KNaTeBrCl5 (P1)

KNaTeBrCl5 was built from KNaTeBr6 (P312) by replacing 83.3% of the Br by Cl in an ordered pattern.

We optimised the atoms and lattice with plane-wave r2SCAN in our DFT code. We then ran the hybrid HSE06 (our DFT code) on the result. For comparison we relaxed it with PBEsol (our DFT code).

Computing times, on virtual CPUs of a shared AMD EPYC server
Method | k-points | One run
r2SCAN (our DFT code) | 4×4×4 | 1.9 min on 1 CPU
PBEsol (our DFT code) | 4×4×4 | 70 s on 1 CPU
DD-r2SCANH (VASP) | 2×2×2 | not given
HSE06 (our DFT code) | 2×2×2 | 50 s on 1 CPU
One run is the wall time to compute the 9-atom cell from scratch, at fixed geometry with those k-points, plus any analysis of its bands, orbitals and charges, which differs between methods. One run of DD-r2SCANH (VASP) leaves out the run for its permittivity.

Spin-orbit coupling is left out of the properties listed below, though the crystal holds Te. The formation energy's elemental references include the Br2 molecule.

Property | r2SCAN | HSE06 | PBEsol
Band gap (eV) | 3.19 | 3.69 | 2.96
Formation energy (eV/atom) | −1.352 | n/a | −1.229
Volume per atom (Å³) | 32.10 | n/a | 31.86
Bulk modulus (GPa) | n/a | n/a | 11
Mean electronic permittivity | 2.97 | n/a | 3.09
Shear modulus (GPa) | n/a | n/a | 4

In r2SCAN the gap is nearly direct; the valence edge is mainly Cl p and Br p; the conduction edge is mainly Te p and Cl p. The hybrid DD-r2SCANH in the program VASP disagrees on the band gap, giving 4.99 eV.

At 0 K, r2SCAN finds a vibration that is very soft or unstable.

The crystal is triclinic (P1). Its primitive cell in fractional coordinates:
a, b, c = 6.975, 7.061, 6.763 Å; α, β, γ = 88.2°, 92.9°, 119.7°
Na 0.3344 0.6628 0.4916
K 0.976 0.9982 0.0132
Br 0.3798 0.0211 0.7405
Cl 0.9917 0.3561 0.7156
Cl 0.6686 0.631 0.7063
Cl 0.967 0.6147 0.2711
Cl 0.6408 0.0266 0.2867
Cl 0.3716 0.3544 0.2756
Te 0.6701 0.3352 0.4993